Relaxed structures: InGaAlP3

Biaxial strain was applied to InGaAlP3 in the (001) plane. Positive strain is tensile. Indices refer to the conventional cell of the ordered crystal (Imm2). On the tetragonal axes of the simpler crystal in which Al and Ga aren't told apart, (001) is of the type {001}. The atoms and the rest of the lattice relaxed, so that the only stress is the imposed one.

InGaAlP3 (Imm2), -1.5% biaxial strain in the (001) plane, relaxed in PBE (VASP):
{"group": "Imm2", "cell": {"a": 3.93, "b": 3.936, "c": 17.242}, "sites": [["Al", "2a", 0, 0, 0.6626], ["Ga", "2a", 0, 0, 0.0043], ["In", "2a", 0, 0, 0.3333], ["P", "2b", 0, 0.5, 0.0838], ["P", "2b", 0, 0.5, 0.4258], ["P", "2b", 0, 0.5, 0.7401]]}

InGaAlP3 (Imm2), +1.5% biaxial strain in the (001) plane, relaxed in PBE (VASP):
{"group": "Imm2", "cell": {"a": 4.05, "b": 4.056, "c": 16.751}, "sites": [["Al", "2a", 0, 0, 0.6626], ["Ga", "2a", 0, 0, 0.0045], ["In", "2a", 0, 0, 0.3331], ["P", "2b", 0, 0.5, 0.0842], ["P", "2b", 0, 0.5, 0.4258], ["P", "2b", 0, 0.5, 0.7397]]}

InGaAlP3 (Imm2), +3% biaxial strain in the (001) plane, relaxed in PBE (VASP):
{"group": "Imm2", "cell": {"a": 4.11, "b": 4.116, "c": 16.497}, "sites": [["Al", "2a", 0, 0, 0.6626], ["Ga", "2a", 0, 0, 0.0047], ["In", "2a", 0, 0, 0.333], ["P", "2b", 0, 0.5, 0.0845], ["P", "2b", 0, 0.5, 0.4257], ["P", "2b", 0, 0.5, 0.7395]]}

InGaAlP3 (Imm2), +3% biaxial strain in the (001) plane, other dimensions held, relaxed in PBE (VASP):
{"group": "Imm2", "cell": {"a": 4.11, "b": 4.116, "c": 16.999}, "sites": [["Al", "2a", 0, 0, 0.6627], ["Ga", "2a", 0, 0, 0.0045], ["In", "2a", 0, 0, 0.3331], ["P", "2b", 0, 0.5, 0.0844], ["P", "2b", 0, 0.5, 0.4255], ["P", "2b", 0, 0.5, 0.7399]]}
